Crystal record: Ba4Hf3VO12 (P4/mmm)

The starting structure is that of Ba4Zr3TiO12 (P4/mmm), with Ti replaced by V, and Zr replaced by Hf. With Hf_pv and the usual pseudopotentials for O and N, hafnium's oxides and nitrides have formation energies up to about 0.1 eV per atom more negative than with more precise ones.

VASP relaxed the atoms and the lattice in PBE+U, with PBE PAW potentials (O, V_pv, Ba_sv_GW, Hf_pv), a 520 eV cutoff, Gaussian smearing of 0.05 eV, U = 3.25 eV on V d and 6×6×2 k-points along the computed cell's own vectors. r2SCAN was run once at that geometry, with no U, from the same starting spins. The spins are collinear and spin–orbit coupling is left out, so no moment has an orbital part. An atom's moment is the part within a sphere round it, so the atoms' moments needn't add up to the cell's. In a test, such moments on V to Ni lay typically 0.2 to 0.4 μB from measured ordered moments.

Computing times, on virtual CPUs of a shared server
Method | k-points | Work | Runs | Total CPU time
PBE+U (VASP) | 6×6×2 | 1 cell of 20 atoms, relaxed | 2 | 46 min
r2SCAN (VASP) | 6×6×2 | 1 cell of 20 atoms, fixed geometry | 1 | 61 min
A total includes any relaxation, mostly from another method's geometry, and further runs for band edges, spin states, other properties or references, whose cells and meshes can differ.

The PBE+U formation energy is against the pure elements, each relaxed by the same method but with no U on V. It includes the fitted corrections of Wang et al. (2021) that the Materials Project uses: −0.687 eV for each O and −1.700 eV for each V. In a test on known compounds, such values lay typically 0.05 eV per atom from measured enthalpies, and over 0.18 in one case of ten. It doesn't show whether the crystal is stable against other compounds.

The crystal is tetragonal, P4/mmm (No. 123), with a = 4.170 Å, c = 16.441 Å. These and the sites are of the conventional cell, and the computed one has 20 atoms.

Element | Site | Position | Spin moment in PBE+U (μB) | Spin moment in r2SCAN (μB)
O | 2f | 0, 1/2, 0 | 0.02 | 0.02
O | 4i | 0, 1/2, 0.2452 | 0.00 | 0.00
O | 2e | 0, 1/2, 1/2 | 0.00 | 0.00
O | 2h | 1/2, 1/2, 0.1155 | −0.03 | −0.04
O | 2h | 1/2, 1/2, 0.3721 | 0.00 | 0.00
V | 1c | 1/2, 1/2, 0 | 1.00 | 0.98
Ba | 2g | 0, 0, 0.1141 | 0.00 | 0.00
Ba | 2g | 0, 0, 0.3717 | 0.00 | 0.00
Hf | 2h | 1/2, 1/2, 0.2453 | 0.00 | 0.00
Hf | 1d | 1/2, 1/2, 1/2 | 0.00 | 0.00

Property | Method and value
Net spin moment of the 20-atom cell | PBE+U gives 1.00 μB, r2SCAN gives 1.00 μB
Formation energy | PBE+U gives −3.579 eV/atom
Volume | PBE+U gives 14.30 Å³ per atom

In PBE+U the state given has parallel spins, and a gap at the computed k-points. Its spins started with sizes of 3 μB on V. The crystal was relaxed from a start with parallel spins. No other order was tried, so the true one is left open. The relaxation kept the symmetry of the atoms and their starting spins. Any distortions of under 0.02 Å were then averaged out.